Crystal record: Ti4MnCo (Cmmm)

This crystal was derived from Ti4MoCo (Cmmm) by replacing Mo by Mn.

Method
We optimised the atoms and lattice with plane-wave r2SCAN in our DFT code, keeping the symmetry. For comparison we relaxed it with the hybrid HISS+SOC (our DFT code) and PBEsol (our DFT code).

Computing times, on virtual CPUs of a shared Intel Xeon server
Method | k-points | One run
r2SCAN (our DFT code) | 9×9×8 | 2.7 min on 1 CPU
PBEsol (our DFT code) | 9×9×8 | 2.1 min on 2 CPUs
r2SCAN (our DFT code, second run) | 9×9×8 | 1.7 min on 1 CPU
HISS+SOC (our DFT code) | 7×7×7 | 6.5 min on 16 CPUs
RPA@r2SCAN (VASP) | n/a | not given
One run is the wall time to compute the 6-atom cell from scratch, at fixed geometry with those k-points, plus any analysis of its bands, orbitals and charges, which differs between methods. The RPA's time for a cell covers about twenty starts of its program, on the primitive cell and several k-meshes, which count as one run.

The properties listed below are for a state with no moment on Co or Mn. The formation energy's elemental references include antiferromagnetic fcc Mn. HISS+SOC tends to make a metal's bands too wide and its moments too large, so a GGA is often nearer to measurement. HISS is a doubly range-separated hybrid on PBE, with exact exchange only at middle range. The density of states is a broadened average over interpolated bands, and can be 20% or more from the value at the Fermi level itself.

Structure
Orthorhombic, Cmmm (No. 65), with a = 4.228 Å, b = 9.539 Å, c = 4.221 Å
Ti 4i (0, 0.347, 0), 4j (0, 0.152, 1/2)
Co 2c (0, 1/2, 1/2)
Mn 2a (0, 0, 0)

Stability
At 0 K, the machine-learned potential MACE-MPA-0 finds no imaginary vibration in a supercell of 48 atoms. The RPA's numerical error is about 5 meV per atom in a crystal with a clear gap and 15 in one without, or at times three times that, so it doesn't resolve smaller differences. Its formation energies count from magnetic elements whose own energies can be 0.1 to 0.2 eV per atom off. In RPA@r2SCAN (VASP), at the r2SCAN geometry, this crystal's formation energy from the elements is −0.173 eV/atom.

Properties
Formation energy (eV/atom): r2SCAN gives −0.134, PBEsol gives −0.242
Volume per atom (Å³): r2SCAN gives 14.19, HISS+SOC gives 14.08, PBEsol gives 13.79
Bulk modulus (GPa): r2SCAN gives 156, PBEsol gives 159
Density of states at E_F (states/eV per atom): r2SCAN gives 1.14, HISS+SOC gives 0.68, PBEsol gives 1.26
Shear modulus (GPa): r2SCAN gives 66, PBEsol gives 62
Debye temperature from elasticity (K): r2SCAN gives 458, PBEsol gives 441

It has no band gap in r2SCAN. It has none in HISS+SOC either. The machine-learned potential MACE-MPA-0 disagrees on the shear modulus, giving 45 GPa.